In2VPO8 (Amm2)

This crystal was modelled from InVO4 (C2/m) by relaxing it anew from a structure of space group Cmcm, then replacing 50% of the V by P in an ordered pattern.

The geometry is from PBEsol (VASP, 520 eV cutoff) under symmetry constraints. Single-point runs followed with G0W0@PBE (VASP). Values from the machine-learned potential CHGNet 0.3.0 follow a separate relaxation.

Computing times, on virtual CPUs of a shared Intel Xeon server
Method | k-points | One run
PBEsol (VASP) | 5×5×4 | not given
MS2 (GPAW) | 5×5×4 | 6.1 min on 4 CPUs
HSE03 (VASP) | 3×3×2 | not given
G0W0@PBE (VASP) | 2×2×2 | not given
CHGNet 0.3.0 | n/a | under 1 s on 1 CPU
One run is the wall time to compute the 12-atom cell from scratch, at fixed geometry with those k-points, plus any analysis of its bands, orbitals and charges, which differs between methods.

The G0W0@PBE gap is rough, as its k-mesh is coarse. The formation energy's elemental references include orthorhombic P.

The crystal is orthorhombic (Amm2). Its primitive cell in POSCAR format:
In2VPO8
1.0
2.7704 -4.1374 0
2.7704 4.1374 0
0 0 6.7385
O P V In
8 1 1 2
Direct
0.2462 0.7538 0.5431
0.7463 0.2537 0.0592
0.7463 0.2537 0.4408
0.2462 0.7538 0.9569
0.7368 0.7839 0.75
0.3019 0.234 0.25
0.766 0.6981 0.25
0.2161 0.2632 0.75
0.6465 0.3535 0.25
0.3564 0.6436 0.75
0.9956 0.0044 0.4966
0.9956 0.0044 0.0034

At 0 K, PBEsol finds no imaginary vibration at the zone centre. Its PBEsol energy of mixing from InVO4 and InPO4 in the Cmcm structure is +15 meV/atom.

Property | Method and value
Band gap (eV) | PBEsol gives 2.79, G0W0@PBE gives 4.74
Formation energy (eV/atom) | PBEsol gives −2.105
Volume per atom (Å³) | PBEsol gives 12.87, CHGNet 0.3.0 gives 13.40
Mean static permittivity | PBEsol gives 9.2
Bulk modulus (GPa) | PBEsol gives 84, CHGNet 0.3.0 gives 65
Harmonic-mean electron mass (m_e) | PBEsol gives 0.520

In PBEsol the gap is indirect; the valence edge is mainly O p; the conduction edge is mainly In s and O s.